Computed properties of CsZnSb (F-43m)

This crystal was built from NaZnSb (F-43m) by replacing Na by Cs.

How was it computed?
r2SCAN: meta-GGA DFT (VASP), gave the structure
PBEsol: plane-wave DFT (Quantum ESPRESSO), relaxed for itself
PET-OMat-S: machine-learned potential, relaxed for itself
r2SCAN+D3(BJ): meta-GGA DFT (GPAW), relaxed for itself

Computing times, on virtual CPUs of a shared Intel Xeon server
Method | k-points | One run
r2SCAN (VASP) | 8×8×8 | not given
r2SCAN (GPAW) | 8×8×8 | 76 s on 2 CPUs
PBEsol (Quantum ESPRESSO) | 8×8×8 | not given
r2SCAN+D3(BJ) (GPAW) | 8×8×8 | 88 s on 2 CPUs
mTASK (VASP) | 8×8×8 | not given
HSE06 (VASP) | 4×4×4 | not given
PET-OMat-S | n/a | under 1 s on 1 CPU
One run is the wall time to compute the 3-atom cell from scratch, at fixed geometry with those k-points, plus any analysis of its bands, orbitals and charges, which differs between methods. Semilocal runs correct the energies, forces and stresses of HSE06 (VASP) for a coarse k-mesh, and a single run's time leaves them out.

A machine-learned potential finds that this structure, once disturbed, distorts and gains at least 453 meV per atom.

What does the calculation predict?
Property | Method and value
Formation energy (eV/atom) | r2SCAN gives 0.035, PBEsol gives 0.085, PET-OMat-S gives 0.082, r2SCAN+D3(BJ) gives 0.052
Volume per atom (Å³) | r2SCAN gives 35.30, PBEsol gives 33.04, PET-OMat-S gives 36.59, r2SCAN+D3(BJ) gives 34.38
Highest TO phonon at Γ (cm⁻¹) | PBEsol gives 108, PET-OMat-S gives 99

It has no band gap in r2SCAN. It has none in HSE06 either. The hybrid TPSSh in the program VASP has no result, as it failed a test of convergence.

What has been measured?
A sample of this composition has been made, with a cell that fits P63/mmc (Owens-Baird et al., 2020).

What is known of its stability?
At 0 K, PBEsol finds it unstable against strain, though local-orbital PBEsol in the program SIESTA finds no imaginary vibration at the zone centre. In r2SCAN it is unstable against its elements.

Where are the atoms?
The crystal is cubic (F-43m). Its primitive cell in extended XYZ format, in Å:
3
Lattice="0 3.7552 3.7552 3.7552 0 3.7552 3.7552 3.7552 0" pbc="T T T"
Cs 0 0 0
Zn 5.633 5.633 5.633
Sb 3.755 3.755 3.755